Relaxed structures: Ta

In pure Ta, a fraction x of the Ta atoms was replaced by In. Every composition used one cell of 4 atoms, and the atoms and the lattice relaxed.

Ta (Im-3m), relaxed in PW91 (GPAW):
{"group": "Im-3m", "cell": {"a": 3.319}, "sites": [["Ta", "2a", 0, 0, 0]]}

Ta3In (Fm-3m), unstable to distortion according to a learned potential, relaxed in PBE (VASP):
{"group": "Fm-3m", "cell": {"a": 6.714}, "sites": [["In", "4a", 0, 0, 0], ["Ta", "4b", 0, 0, 0.5], ["Ta", "8c", 0.25, 0.25, 0.25]]}

TaIn (Pm-3m), relaxed in PBE (VASP):
{"group": "Pm-3m", "cell": {"a": 3.403}, "sites": [["In", "1a", 0, 0, 0], ["Ta", "1b", 0.5, 0.5, 0.5]]}

TaIn (Pm-3m), relaxed in PW91 (GPAW):
{"group": "Pm-3m", "cell": {"a": 3.397}, "sites": [["In", "1a", 0, 0, 0], ["Ta", "1b", 0.5, 0.5, 0.5]]}

In (Im-3m), relaxed in PW91 (GPAW):
{"group": "Im-3m", "cell": {"a": 3.801}, "sites": [["In", "2a", 0, 0, 0]]}
